Relaxed structures: Sc8PTe3S3

One point defect at a time was put into Sc8PTe3S3: Sc vacancy (next to 3 S); N interstitial. The perfect cell has 30 atoms. Its lattice was held, and the atoms relaxed.

Sc8PTe3S3 (R-3m), relaxed in r2SCAN (VASP):
{"group": "R-3m", "cell": {"a": 7.656, "c": 19.659}, "sites": [["P", "3a", 0, 0, 0], ["S", "9e", 0, 0.5, 0], ["Sc", "6c", 0, 0, 0.2686], ["Sc", "18h", 0.001, 0.5005, 0.7353], ["Te", "9d", 0, 0.5, 0.5]]}

Sc8PTe3S3 (R-3m), relaxed in PBEsol (VASP):
{"group": "R-3m", "cell": {"a": 7.549, "c": 19.455}, "sites": [["P", "3a", 0, 0, 0], ["S", "9e", 0, 0.5, 0], ["Sc", "6c", 0, 0, 0.2685], ["Sc", "18h", 0.0005, 0.5002, 0.7353], ["Te", "9d", 0, 0.5, 0.5]]}

A neutral Sc vacancy (next to 3 S) in Sc8PTe3S3 (R-3m), 30-atom cell, relaxed in r2SCAN (VASP):
{"group": "R3m", "cell": {"a": 7.656, "c": 39.319}, "sites": [["P", "3a", 0, 0, 0.0001], ["P", "3a", 0, 0, 0.5011], ["S", "9b", 0.168, 0.336, 0.333], ["S", "9b", 0.1683, 0.3367, 0.8336], ["Sc", "3a", 0, 0, 0.1326], ["Sc", "3a", 0, 0, 0.3652], ["Sc", "3a", 0, 0, 0.6307], ["Sc", "9b", 0.0002, 0.5001, 0.1331], ["Sc", "9b", 0.0004, 0.5002, 0.8692], ["Sc", "9b", 0.0028, 0.5014, 0.6315], ["Sc", "9b", 0.1675, 0.3351, 0.7012], ["Te", "9b", 0.1682, 0.3364, 0.0835], ["Te", "9b", 0.1698, 0.3395, 0.5832]]}

A neutral Sc vacancy (next to 3 S) in Sc8PTe3S3 (R-3m), 30-atom cell, relaxed in PBEsol (VASP):
{"group": "R3m", "cell": {"a": 7.549, "c": 38.91}, "sites": [["P", "3a", 0, 0, 0.499], ["P", "3a", 0, 0, 0], ["S", "9b", 0.0024, 0.5012, 0.0005], ["S", "9b", 0.167, 0.334, 0.8326], ["Sc", "3a", 0, 0, 0.3692], ["Sc", "3a", 0, 0, 0.6347], ["Sc", "3a", 0, 0, 0.8666], ["Sc", "9b", 0.0007, 0.5003, 0.6321], ["Sc", "9b", 0.1667, 0.3334, 0.2004], ["Sc", "9b", 0.1671, 0.3343, 0.4643], ["Sc", "9b", 0.1678, 0.3356, 0.7019], ["Te", "9b", 0.0022, 0.5011, 0.2498], ["Te", "9b", 0.0085, 0.5042, 0.7505]]}

A neutral N interstitial in Sc8PTe3S3 (R-3m), 30-atom cell, relaxed in r2SCAN (VASP):
{"group": "R-3m", "cell": {"a": 7.656, "c": 39.319}, "sites": [["N", "3a", 0, 0, 0], ["P", "6c", 0, 0, 0.2555], ["S", "18h", 0.0005, 0.5002, 0.7486], ["Sc", "6c", 0, 0, 0.1152], ["Sc", "6c", 0, 0, 0.3832], ["Sc", "18h", 0.0117, 0.5058, 0.8851], ["Sc", "18h", 0.053, 0.5265, 0.6258], ["Te", "9d", 0, 0.5, 0.5], ["Te", "9e", 0, 0.5, 0]]}

A neutral N interstitial in Sc8PTe3S3 (R-3m), 30-atom cell, relaxed in PBEsol (VASP):
{"group": "R-3m", "cell": {"a": 7.549, "c": 38.91}, "sites": [["N", "3b", 0, 0, 0.5], ["P", "6c", 0, 0, 0.243], ["S", "18h", 0.0008, 0.5004, 0.2486], ["Sc", "6c", 0, 0, 0.1168], ["Sc", "6c", 0, 0, 0.3846], ["Sc", "18h", 0.0141, 0.5071, 0.3854], ["Sc", "18h", 0.0528, 0.5264, 0.1259], ["Te", "9d", 0, 0.5, 0.5], ["Te", "9e", 0, 0.5, 0]]}
